Relaxed structures: CaCuBi

Films of CaCuBi were cut with (001) or (100) faces. Each has the bulk's composition, and bare surfaces. Indices refer to the conventional cell of the ordered crystal (P4/nmm). On the tetragonal axes of the simpler crystal in which Ca and Bi aren't told apart, (001) is of the type {001} and (100) is of the type {110}. The in-plane lattice was held at the bulk's, and all atoms relaxed.

CaCuBi (P4/nmm), relaxed in PBEsol (our DFT code):
{"group": "P4/nmm", "origin": 2, "cell": {"a": 4.526, "c": 6.917}, "sites": [["Bi", "2c", 0.25, 0.25, 0.2337], ["Ca", "2c", 0.25, 0.25, 0.7075], ["Cu", "2a", 0.25, 0.75, 0]]}

CaCuBi (P4/nmm), relaxed in LDA (SIESTA):
{"group": "P4/nmm", "origin": 2, "cell": {"a": 4.469, "c": 6.86}, "sites": [["Bi", "2c", 0.25, 0.25, 0.2382], ["Ca", "2c", 0.25, 0.25, 0.7076], ["Cu", "2a", 0.25, 0.75, 0]]}

The (001) surface of CaCuBi (P4/nmm), 13.8 Å film, relaxed in PBEsol (our DFT code):
12
Lattice="4.5264 0 0 0 4.5264 0 0 0 23.9652" pbc="T T F"
Ca 0 2.263 6.616
Bi 2.263 0 6.866
Cu 0 0 8.531
Cu 2.263 2.263 8.531
Bi 0 2.263 10.151
Ca 2.263 0 10.541
Ca 0 2.263 13.424
Bi 2.263 0 13.814
Cu 0 0 15.434
Cu 2.263 2.263 15.434
Bi 0 2.263 17.1
Ca 2.263 0 17.349

The (001) surface of CaCuBi (P4/nmm), 13.8 Å film, relaxed in r2SCAN (our DFT code):
12
Lattice="4.5795 0 0 0 4.5795 0 0 0 23.9652" pbc="T T F"
Ca 0 2.29 6.577
Bi 2.29 0 6.821
Cu 0 0 8.501
Cu 2.29 2.29 8.501
Bi 0 2.29 10.131
Ca 2.29 0 10.527
Ca 0 2.29 13.438
Bi 2.29 0 13.835
Cu 0 0 15.464
Cu 2.29 2.29 15.464
Bi 0 2.29 17.144
Ca 2.29 0 17.388

The (001) surface of CaCuBi (P4/nmm), 13.8 Å film, relaxed in LDA (SIESTA):
12
Lattice="4.4666 0 0 0 4.4666 0 0 0 23.9652" pbc="T T F"
Ca 0 2.233 6.67
Bi 2.233 0 6.862
Cu 0 0 8.558
Cu 2.233 2.233 8.558
Bi 0 2.233 10.196
Ca 2.233 0 10.554
Ca 0 2.233 13.412
Bi 2.233 0 13.769
Cu 0 0 15.408
Cu 2.233 2.233 15.408
Bi 0 2.233 17.103
Ca 2.233 0 17.295

The (100) surface of CaCuBi (P4/nmm), 11.3 Å film, relaxed in PBEsol (our DFT code):
15
Lattice="4.5264 0 0 0 6.9172 0 0 0 22.0544" pbc="T T F"
Bi 0 1.408 6.232
Ca 0 4.939 6.537
Cu 2.263 0.093 6.815
Cu 0 0.082 8.665
Ca 2.263 2.077 8.754
Bi 2.263 5.242 8.797
Cu 2.263 0.021 11.027
Bi 0 1.565 11.027
Ca 0 4.91 11.027
Ca 2.263 2.077 13.3
Bi 2.263 5.242 13.257
Cu 0 0.082 13.39
Cu 2.263 0.093 15.24
Ca 0 4.939 15.518
Bi 0 1.408 15.822

The (100) surface of CaCuBi (P4/nmm), 11.3 Å film, relaxed in r2SCAN (our DFT code):
15
Lattice="4.5795 0 0 0 6.9715 0 0 0 22.0544" pbc="T T F"
Bi 0 1.404 6.191
Ca 0 4.976 6.52
Cu 2.29 0.11 6.789
Cu 0 0.107 8.64
Ca 2.29 2.093 8.735
Bi 2.29 5.27 8.77
Cu 2.29 0.02 11.027
Bi 0 1.567 11.027
Ca 0 4.937 11.027
Ca 2.29 2.093 13.319
Bi 2.29 5.27 13.284
Cu 0 0.107 13.414
Cu 2.29 0.11 15.266
Ca 0 4.976 15.534
Bi 0 1.404 15.864

The (100) surface of CaCuBi (P4/nmm), 11.3 Å film, relaxed in LDA (SIESTA):
15
Lattice="4.4666 0 0 0 6.8651 0 0 0 22.0544" pbc="T T F"
Bi 0 1.432 6.275
Ca 0 4.907 6.576
Cu 2.233 0.082 6.887
Cu 0 0.073 8.702
Ca 2.233 2.058 8.777
Bi 2.233 5.167 8.832
Cu 2.233 0.021 11.027
Bi 0 1.591 11.027
Ca 0 4.871 11.027
Bi 2.233 5.167 13.222
Ca 2.233 2.058 13.278
Cu 0 0.073 13.352
Cu 2.233 0.082 15.168
Ca 0 4.907 15.478
Bi 0 1.432 15.779
